Relaxed structures: Sr2Ni3

In Sr2Ni3, every Sr atom was replaced by Ca, La or Eu. Each began in the structure of Sr2Ni3, and the atoms and the lattice relaxed within its symmetry.

Sr2Ni3 (P-3m1), relaxed in PBEsol (our DFT code):
{"group": "P-3m1", "cell": {"a": 4.048, "c": 8.545}, "sites": [["Ni", "1a", 0, 0, 0], ["Ni", "2d", "1/3", "2/3", 0.9596], ["Sr", "2d", "1/3", "2/3", 0.2782]]}

Sr2Ni3 (P-3m1), relaxed in AM05 (Quantum ESPRESSO):
{"group": "P-3m1", "cell": {"a": 4.048, "c": 8.587}, "sites": [["Ni", "1a", 0, 0, 0], ["Ni", "2d", "1/3", "2/3", 0.9606], ["Sr", "2d", "1/3", "2/3", 0.2773]]}

Sr2Ni3 (P-3m1), relaxed in MS-B86bl (VASP):
{"group": "P-3m1", "cell": {"a": 4.09, "c": 8.776}, "sites": [["Ni", "1a", 0, 0, 0], ["Ni", "2d", "1/3", "2/3", 0.9616], ["Sr", "2d", "1/3", "2/3", 0.277]]}

Sr2Ni3 (P-3m1), relaxed in HSE06 (our DFT code):
{"group": "P-3m1", "cell": {"a": 4.1, "c": 8.62}, "sites": [["Ni", "1a", 0, 0, 0], ["Ni", "2d", "1/3", "2/3", 0.9587], ["Sr", "2d", "1/3", "2/3", 0.2742]]}

Ca2Ni3 (P-3m1), relaxed in AM05 (Quantum ESPRESSO):
{"group": "P-3m1", "cell": {"a": 3.975, "c": 7.95}, "sites": [["Ca", "2d", "1/3", "2/3", 0.2817], ["Ni", "1a", 0, 0, 0], ["Ni", "2d", "1/3", "2/3", 0.9517]]}

Ca2Ni3 (P-3m1), relaxed in MS-B86bl (VASP):
{"group": "P-3m1", "cell": {"a": 4.006, "c": 8.17}, "sites": [["Ca", "2d", "1/3", "2/3", 0.2817], ["Ni", "1a", 0, 0, 0], ["Ni", "2d", "1/3", "2/3", 0.9523]]}

Ca2Ni3 (P-3m1), relaxed in HSE06 (our DFT code):
{"group": "P-3m1", "cell": {"a": 4.018, "c": 7.998}, "sites": [["Ca", "2d", "1/3", "2/3", 0.2789], ["Ni", "1a", 0, 0, 0], ["Ni", "2d", "1/3", "2/3", 0.9498]]}

La2Ni3 (P-3m1), relaxed in PBEsol (our DFT code):
{"group": "P-3m1", "cell": {"a": 4.058, "c": 7.625}, "sites": [["La", "2d", "1/3", "2/3", 0.2851], ["Ni", "1a", 0, 0, 0], ["Ni", "2d", "1/3", "2/3", 0.94]]}

La2Ni3 (P-3m1), relaxed in r2SCAN (VASP):
{"group": "P-3m1", "cell": {"a": 4.097, "c": 7.886}, "sites": [["La", "2d", "1/3", "2/3", 0.2774], ["Ni", "1a", 0, 0, 0], ["Ni", "2d", "1/3", "2/3", 0.9418]]}

La2Ni3 (P-3m1), relaxed in MS-B86bl (VASP):
{"group": "P-3m1", "cell": {"a": 4.092, "c": 7.961}, "sites": [["La", "2d", "1/3", "2/3", 0.2735], ["Ni", "1a", 0, 0, 0], ["Ni", "2d", "1/3", "2/3", 0.9424]]}

La2Ni3 (P-3m1), relaxed in HSE06 (our DFT code):
{"group": "P-3m1", "cell": {"a": 4.124, "c": 7.87}, "sites": [["La", "2d", "1/3", "2/3", 0.2731], ["Ni", "1a", 0, 0, 0], ["Ni", "2d", "1/3", "2/3", 0.9388]]}

Ca2Ni3 (P-3m1), held on the lattice of Sr2Ni3, relaxed in PBEsol (our DFT code):
{"group": "P-3m1", "cell": {"a": 4.048, "c": 8.545}, "sites": [["Ca", "2d", "1/3", "2/3", 0.2623], ["Ni", "1a", 0, 0, 0], ["Ni", "2d", "1/3", "2/3", 0.9567]]}

Ca2Ni3 (P-3m1), held on the lattice of Sr2Ni3, relaxed in MS-B86bl (VASP):
{"group": "P-3m1", "cell": {"a": 4.09, "c": 8.773}, "sites": [["Ca", "2d", "1/3", "2/3", 0.2631], ["Ni", "1a", 0, 0, 0], ["Ni", "2d", "1/3", "2/3", 0.9584]]}

Ca2Ni3 (P-3m1), held on the lattice of Sr2Ni3, relaxed in HSE06 (our DFT code):
{"group": "P-3m1", "cell": {"a": 4.101, "c": 8.624}, "sites": [["Ca", "2d", "1/3", "2/3", 0.2588], ["Ni", "1a", 0, 0, 0], ["Ni", "2d", "1/3", "2/3", 0.9553]]}
